Relaxed structures: La3TiAl2O9

A uniaxial stress strained La3TiAl2O9 along [110]. Positive strain is tensile. The atoms and the rest of the lattice relaxed, so that the only stress is the imposed one.

La3TiAl2O9 (P4/mmm), -2% uniaxial strain along [110], spin-polarized, relaxed in PBE (VASP):
{"group": "Cmmm", "cell": {"a": 5.357, "b": 5.492, "c": 11.671}, "sites": [["Al", "4k", 0, 0, 0.3379], ["La", "2c", 0, 0.5, 0.5], ["La", "4l", 0, 0.5, 0.1736], ["O", "2d", 0, 0, 0.5], ["O", "4e", 0.25, 0.25, 0], ["O", "4k", 0, 0, 0.1758], ["O", "8m", 0.25, 0.25, 0.3371], ["Ti", "2a", 0, 0, 0]]}

La3TiAl2O9 (P4/mmm), -1% uniaxial strain along [110], spin-polarized, relaxed in PBE (VASP):
{"group": "Cmmm", "cell": {"a": 5.411, "b": 5.479, "c": 11.635}, "sites": [["Al", "4k", 0, 0, 0.3379], ["La", "2c", 0, 0.5, 0.5], ["La", "4l", 0, 0.5, 0.1735], ["O", "2d", 0, 0, 0.5], ["O", "4e", 0.25, 0.25, 0], ["O", "4k", 0, 0, 0.1759], ["O", "8m", 0.25, 0.25, 0.3371], ["Ti", "2a", 0, 0, 0]]}

La3TiAl2O9 (P4/mmm), +1% uniaxial strain along [110], spin-polarized, relaxed in PBE (VASP):
{"group": "Cmmm", "cell": {"a": 5.454, "b": 5.52, "c": 11.562}, "sites": [["Al", "4k", 0, 0, 0.338], ["La", "2c", 0, 0.5, 0.5], ["La", "4l", 0, 0.5, 0.1732], ["O", "2d", 0, 0, 0.5], ["O", "4e", 0.25, 0.25, 0], ["O", "4k", 0, 0, 0.1759], ["O", "8m", 0.25, 0.25, 0.337], ["Ti", "2a", 0, 0, 0]]}

La3TiAl2O9 (P4/mmm), +2% uniaxial strain along [110], spin-polarized, relaxed in PBE (VASP):
{"group": "Cmmm", "cell": {"a": 5.442, "b": 5.575, "c": 11.526}, "sites": [["Al", "4k", 0, 0, 0.338], ["La", "2c", 0, 0.5, 0.5], ["La", "4l", 0, 0.5, 0.173], ["O", "2d", 0, 0, 0.5], ["O", "4e", 0.25, 0.25, 0], ["O", "4k", 0, 0, 0.1758], ["O", "8m", 0.25, 0.25, 0.3369], ["Ti", "2a", 0, 0, 0]]}

La3TiAl2O9 (P4/mmm), +2% uniaxial strain along [110], other dimensions held, spin-polarized, relaxed in PBE (VASP):
{"group": "Cmmm", "cell": {"a": 5.466, "b": 5.575, "c": 11.599}, "sites": [["Al", "4k", 0, 0, 0.338], ["La", "2c", 0, 0.5, 0.5], ["La", "4l", 0, 0.5, 0.1733], ["O", "2d", 0, 0, 0.5], ["O", "4e", 0.25, 0.25, 0], ["O", "4k", 0, 0, 0.176], ["O", "8m", 0.25, 0.25, 0.3371], ["Ti", "2a", 0, 0, 0]]}
